Trigonal Ti8C3P2N3 from first principles

The starting structure is a calculated one from the Open Quantum Materials Database.

Method
Our DFT code relaxed the cell in r2SCAN, with our DFT code's soft PAW datasets, plane waves to 500 eV, Gaussian smearing of 0.1 eV. A copy was also relaxed with PBEsol (our DFT code), the machine-learned potential MACE-MPA-0 and the hybrid HSE06 (our DFT code).

Computing times, on virtual CPUs of a shared AMD EPYC server
Method | k-points | One run
r2SCAN (our DFT code) | 11×11×2 | 67 s on 1 CPU
r2SCAN (VASP) | 11×11×2 | not given
PBEsol (our DFT code) | 11×11×2 | 38 s on 1 CPU
r2SCAN+SOC (our DFT code) | 11×11×2 | 37 s on 6 CPUs
HSE06 (our DFT code) | 10×10×2 | 60 s on 6 CPUs
MACE-MPA-0 | n/a | under 1 s on 1 CPU
One run is the wall time to compute the 16-atom cell from scratch, at fixed geometry with those k-points, plus any analysis of its bands, orbitals and charges, which differs between methods.

The formation energy's elemental references include diamond-cubic C and orthorhombic P. HSE06 tends to make a metal's bands too wide and its moments too large, so a GGA is often nearer to measurement. The density of states is a broadened average over interpolated bands, and can be 20% or more from the value at the Fermi level itself.

Properties
Property | r2SCAN | PBEsol | MACE-MPA-0 | HSE06
Formation energy (eV/atom) | −1.424 | −1.381 | −1.275 | −1.384
Bulk modulus (GPa) | n/a | 240 | 234 | 248
Density of states within 0.4 eV of E_F (states/eV per atom) | 0.32 | 0.34 | n/a | 0.23
Shear modulus (GPa) | n/a | 161 | 148 | 173

The tight-binding model GFN1-xTB disagrees on the shear modulus, giving 88 GPa.

Stability
At 0 K, PBEsol finds no imaginary vibration at the zone centre.

Structure
data_Ti8C3P2N3
_symmetry_space_group_name_H-M 'P-3m1'
_symmetry_Int_Tables_number 164
_cell_length_a 3.094
_cell_length_b 3.094
_cell_length_c 21.281
_cell_angle_alpha 90
_cell_angle_beta 90
_cell_angle_gamma 120
loop_
_atom_site_label
_atom_site_fract_x
_atom_site_fract_y
_atom_site_fract_z
C1 0 0 0
C2 0.6667 0.3333 0.1182
N1 0 0 0.5
N2 0.6667 0.3333 0.3876
P1 0.3333 0.6667 0.2531
Ti1 0 0 0.1704
Ti2 0 0 0.3341
Ti3 0.3333 0.6667 0.0568
Ti4 0.3333 0.6667 0.4422